Crystal record: SrMgAg4Sn2 (R-3m)

This crystal was built from SrMgPd4Sn2 (R-3m) by replacing Pd by Ag.

The geometry is from r2SCAN (VASP, 500 eV cutoff) under symmetry constraints. Values from PBEsol (GPAW) and the machine-learned potential SevenNet-l3i5 follow a separate relaxation.

Computing times, on virtual CPUs of a shared Intel Xeon server
Method | k-points | One run
r2SCAN (VASP) | 9×9×9 | not given
PBEsol (GPAW) | 9×9×9 | 6.5 min on 8 CPUs
OFR2 (VASP) | 9×9×9 | not given
SevenNet-l3i5 | n/a | under 1 s on 1 CPU
One run is the wall time to compute the 8-atom cell from scratch, at fixed geometry with those k-points, plus any analysis of its bands, orbitals and charges, which differs between methods.

A machine-learned potential finds that this structure, once disturbed, distorts and gains at least 44 meV per atom. The density of states is a broadened average over interpolated bands, and can be 20% or more from the value at the Fermi level itself.

{"space_group": "R-3m (No. 166, hexagonal axes)", "abc_angstrom": [4.756, 4.756, 27.493], "angles": [90, 90, 120], "sites": [["Mg", "3b", 0, 0, 0.5], ["Sr", "3a", 0, 0, 0], ["Ag", "6c", 0, 0, 0.1388], ["Ag", "6c", 0, 0, 0.403], ["Sn", "6c", 0, 0, 0.2475]]}

Method | Formation energy (eV/atom) | Volume per atom (Å³) | Density of states at E_F (states/eV per atom)
r2SCAN | −0.211 | 22.44 | 0.27
PBEsol | −0.247 | 21.70 | 0.29
SevenNet-l3i5 | −0.246 | 22.52 | n/a

It has no band gap in r2SCAN, and the states at the Fermi level are mainly Sn p, Ag p and Ag d.

At 0 K, SevenNet-l3i5 finds almost no stiffness against one strain.